Relaxed structures: Ga5As4Sb

In Ga5As4Sb, one Ga atom in 15 (site 5 of 5) was replaced by Si or Zn. All runs used one cell of 30 atoms, in which the atoms and the lattice relaxed.

Ga5As4Sb (Cm), relaxed in r2SCAN+D3(BJ) (VASP):
{"group": "Cm", "cell": {"a": 7.022, "b": 4.055, "c": 16.711, "beta": 98.05}, "sites": [["As", "2a", 0.0475, 0, 0.1427], ["As", "2a", 0.1495, 0.5, 0.9476], ["As", "2a", 0.2506, 0, 0.7525], ["As", "2a", 0.3524, 0.5, 0.5573], ["Ga", "2a", 0.0998, 0.5, 0.8001], ["Ga", "2a", 0.2015, 0, 0.6049], ["Ga", "2a", 0.3035, 0.5, 0.4103], ["Ga", "2a", 0.3968, 0, 0.1904], ["Ga", "2a", 0.4986, 0.5, 0.995], ["Sb", "2a", 0.4498, 0, 0.3492]]}

Si substituting for Ga (site 5 of 5) in Ga5As4Sb (Cm), 1 in 15, relaxed in PBEsol (VASP):
30
Lattice="0.0025 -7.1048 -0.0004 6.1542 3.5502 -0.0004 -2.0534 1.1855 16.4512" pbc="T T T"
Ga 2.06 -3.549 0.094
Ga 0 -0.008 0.095
Ga 4.091 0.006 0.094
As 2.049 -1.185 0.823
As 4.102 2.369 0.823
As -0.003 -4.734 0.896
Ga 2.056 -1.188 3.249
Ga 4.107 2.365 3.249
Si 0.001 -4.736 3.29
As 2.011 1.207 4.049
As -0.002 -2.422 4.052
As 4.149 -2.34 4.052
Ga -0.002 -2.397 6.541
Ga 4.128 -2.353 6.541
Ga 2.029 1.196 6.538
As 2.067 -3.544 7.255
As -0.001 -0.017 7.256
As 4.087 0.008 7.267
Ga 2.058 -3.548 9.707
Ga -0.002 -0.007 9.707
Ga 4.095 0.004 9.721
Sb 0.004 -4.738 10.69
Sb 2.046 -1.186 10.711
Sb 4.101 2.373 10.711
Ga 0.01 -4.741 13.343
Ga 2.046 -1.19 13.355
Ga 4.104 2.375 13.355
As -0.01 -2.377 14.093
As 4.107 -2.356 14.093
As 2.063 1.177 14.092

Zn substituting for Ga (site 5 of 5) in Ga5As4Sb (Cm), 1 in 15, relaxed in PBEsol (VASP) (doubtful):
30
Lattice="-0.0021 -7.0339 -0.0139 6.0905 3.5188 -0.0139 -2.0863 1.2045 16.5837" pbc="T T T"
Ga 2.017 -3.525 0.108
Ga 0.002 0.015 0.122
Ga 4.076 -0.008 0.115
As 0.009 -4.695 0.888
As 2.035 -1.176 0.883
As 4.067 2.343 0.883
Zn -0.012 -4.683 3.334
Ga 2.02 -1.168 3.366
Ga 4.052 2.353 3.366
As 4.068 -2.333 4.048
As -0.005 -2.358 4.062
As 2.016 1.181 4.058
Ga -0.032 -2.312 6.488
Ga 4.016 -2.333 6.474
Ga 2.006 1.187 6.487
As 1.995 -3.505 7.296
As -0.027 0.024 7.31
As 4.04 0.013 7.289
Ga 1.978 -3.49 9.716
Ga -0.048 0.031 9.73
Ga 4.013 0.028 9.708
Sb -0.042 -4.666 10.794
Sb 1.993 -1.148 10.786
Sb 4.022 2.366 10.786
Ga -0.052 -4.66 13.44
Ga 1.984 -1.142 13.434
Ga 4.012 2.37 13.434
As -0.041 -2.316 14.218
As 4.014 -2.323 14.204
As 1.984 1.2 14.222

Zn substituting for Ga (site 5 of 5) in Ga5As4Sb (Cm), 1 in 15, relaxed in r2SCAN+D3(BJ) (VASP):
30
Lattice="-0.0022 -7.0108 -0.013 6.0705 3.5073 -0.013 -2.0759 1.1985 16.5405" pbc="T T T"
Ga 2.012 -3.519 0.11
Ga 0.007 0.016 0.123
Ga 4.064 -0.009 0.116
As 0.01 -4.68 0.884
As 2.031 -1.175 0.879
As 4.057 2.335 0.879
Zn -0.014 -4.667 3.333
Ga 2.014 -1.164 3.354
Ga 4.039 2.344 3.354
As 4.049 -2.33 4.044
As -0.004 -2.343 4.057
As 2.015 1.174 4.052
Ga -0.024 -2.308 6.47
Ga 4.009 -2.33 6.457
Ga 2.003 1.181 6.47
As 1.993 -3.496 7.279
As -0.022 0.02 7.292
As 4.031 0.01 7.27
Ga 1.97 -3.479 9.688
Ga -0.049 0.032 9.701
Ga 3.997 0.03 9.678
Sb -0.045 -4.649 10.764
Sb 1.985 -1.144 10.758
Sb 4.007 2.359 10.758
Ga -0.051 -4.645 13.407
Ga 1.979 -1.139 13.403
Ga 4 2.361 13.403
As -0.039 -2.31 14.183
As 4.003 -2.316 14.17
As 1.978 1.195 14.186
